Relaxed structures: GeSb2Te4

One point defect at a time was put into a sheet of GeSb2Te4: Te-on-Ge antisite; Te vacancy (next to 6 Sb). The perfect cell has 28 atoms. Its lattice was held, and the atoms relaxed.

A sheet of GeSb2Te4, relaxed in PBEsol:
28
Lattice="-8.3858 0 0 4.1929 -7.2623 0 0 0 24.1935" pbc="T T F"
Te -2.096 -3.631 6.671
Te 2.096 -3.631 6.671
Te -4.193 0 6.671
Te 0 0 6.671
Ge -2.096 -6.052 8.066
Ge 2.096 -6.052 8.066
Ge -4.193 -2.421 8.066
Ge 0 -2.421 8.066
Te -4.193 -4.842 10.12
Te 0 -4.842 10.12
Te -6.289 -1.21 10.12
Te -2.096 -1.21 10.12
Sb -2.096 -3.631 11.867
Sb 2.096 -3.631 11.867
Sb -4.193 0 11.867
Sb 0 0 11.867
Te -2.096 -6.052 13.864
Te 2.096 -6.052 13.864
Te -4.193 -2.421 13.864
Te 0 -2.421 13.864
Sb -4.193 -4.842 15.866
Sb 0 -4.842 15.866
Sb -6.289 -1.21 15.866
Sb -2.096 -1.21 15.866
Te -2.096 -3.631 17.58
Te 2.096 -3.631 17.58
Te -4.193 0 17.58
Te 0 0 17.58

A neutral Te-on-Ge antisite in a sheet of GeSb2Te4, 28-atom cell, relaxed in PBEsol:
28
Lattice="-8.3858 0 0 4.1929 -7.2623 0 0 0 24.1935" pbc="T T F"
Te -4.195 -6.386 6.273
Te -6.154 -3.763 6.606
Te -2.236 -3.763 6.605
Te -4.194 -0.031 6.667
Te -0.003 -2.324 7.751
Ge -2.124 -6.081 8.068
Ge 2.12 -6.081 8.068
Ge -4.195 -2.406 8.129
Te -0.002 -4.836 10.111
Te -4.195 -4.893 10.156
Te -6.295 -1.239 10.158
Te -2.096 -1.239 10.157
Sb -0.002 -7.234 11.866
Sb -2.106 -3.663 11.909
Sb 2.102 -3.664 11.91
Sb -0.002 -0.036 11.94
Te -2.101 -6.094 13.9
Te 2.096 -6.094 13.901
Te -4.195 -2.456 13.881
Te -0.002 -2.489 13.887
Sb -4.195 -4.862 15.888
Sb -0.002 -4.901 15.918
Sb -6.293 -1.251 15.904
Sb -2.097 -1.251 15.904
Te -2.092 -3.678 17.611
Te 2.087 -3.678 17.611
Te -4.195 -0.077 17.616
Te -0.002 -0.041 17.604

A neutral Te vacancy (next to 6 Sb) in a sheet of GeSb2Te4, 28-atom cell, relaxed in PBEsol:
27
Lattice="-8.3858 0 0 4.1929 -7.2623 0 0 0 24.1935" pbc="T T F"
Te -0.015 -7.258 6.71
Te -4.208 -7.234 6.737
Te -6.283 -3.639 6.737
Te -2.133 -3.639 6.737
Ge -2.098 -6.055 8.127
Ge 2.068 -6.055 8.127
Ge -4.208 -2.401 8.128
Ge -0.015 -2.416 8.111
Te -0.015 -4.851 10.15
Te -6.293 -1.199 10.15
Te -2.123 -1.199 10.151
Te -4.207 -4.837 10.304
Sb -2.016 -3.571 11.919
Sb 1.986 -3.571 11.917
Sb -0.015 -0.107 11.92
Sb -0.015 -7.258 11.964
Te -2.126 -6.04 13.872
Te 2.095 -6.04 13.872
Te -4.208 -2.432 13.872
Sb -0.016 -4.647 15.771
Sb -6.47 -1.301 15.771
Sb -1.945 -1.302 15.769
Sb -4.209 -4.837 15.89
Te -0.015 -7.259 17.212
Te -2.107 -3.623 17.59
Te 2.076 -3.623 17.591
Te -0.016 -0.001 17.59
